Ga3AlN2Sb2 (R3m)

Ga3AlN2Sb2 was derived from Ga3AlN2P2 (R3m; itself made from GaP by substitution) by replacing P by Sb.

Method
The geometry is from r2SCAN (our DFT code, 500 eV cutoff) under symmetry constraints. Values from the hybrid HSE06 (our DFT code) and PBEsol (our DFT code) follow a separate relaxation.

Computing times, on virtual CPUs of a shared AMD EPYC server
Method | k-points | One run
r2SCAN (our DFT code) | 13×13×13 | 2.5 min on 2 CPUs
PBEsol (our DFT code) | 13×13×13 | 2.7 min on 1 CPU
MS-B86bl (VASP) | 13×13×13 | not given
r2SCAN+rVV10 (our DFT code) | 13×13×13 | 2.5 min on 1 CPU
HISS (our DFT code) | 11×11×11 | 80 s on 16 CPUs
HSE06 (our DFT code) | 11×11×11 | 91 s on 16 CPUs
One run is the wall time to compute the 8-atom cell from scratch, at fixed geometry with those k-points, plus any analysis of its bands, orbitals and charges, which differs between methods.

A machine-learned potential finds that this structure, once disturbed, distorts and gains at least 34 meV per atom. HSE06 tends to make a metal's bands too wide and its moments too large, so a GGA is often nearer to measurement. The density of states is a broadened average over interpolated bands, and can be 20% or more from the value at the Fermi level itself.

Structure
data_Ga3AlN2Sb2
_symmetry_space_group_name_H-M 'R3m'
_symmetry_Int_Tables_number 160
_cell_length_a 3.703
_cell_length_b 3.703
_cell_length_c 38.782
_cell_angle_alpha 90
_cell_angle_beta 90
_cell_angle_gamma 120
loop_
_atom_site_label
_atom_site_fract_x
_atom_site_fract_y
_atom_site_fract_z
N1 0 0 0.9382
N2 0 0 0.4384
Al1 0 0 0.4863
Sb1 0 0 0.1899
Sb2 0 0 0.6901
Ga1 0 0 0.9879
Ga2 0 0 0.2594
Ga3 0 0 0.7598

Properties
Property | Method and value
Formation energy (eV/atom) | r2SCAN gives 0.092, HSE06 gives 0.150, PBEsol gives 0.106
Volume per atom (Å³) | r2SCAN gives 19.19, HSE06 gives 18.97, PBEsol gives 18.53
Bulk modulus (GPa) | PBEsol gives 58
Density of states at E_F (states/eV per atom) | r2SCAN gives 0.27, HSE06 gives 0.26, PBEsol gives 0.39

It has no band gap in r2SCAN. It has none in HISS or HSE06 either. PBEsol in the program VASP has no result, as its relaxation didn't settle in 14 steps. The machine-learned potential PET-OMat-S has no result, as it relaxes the crystal to another structure.

Stability
At 0 K, r2SCAN finds no imaginary vibration at the zone centre. In r2SCAN it is unstable against its elements.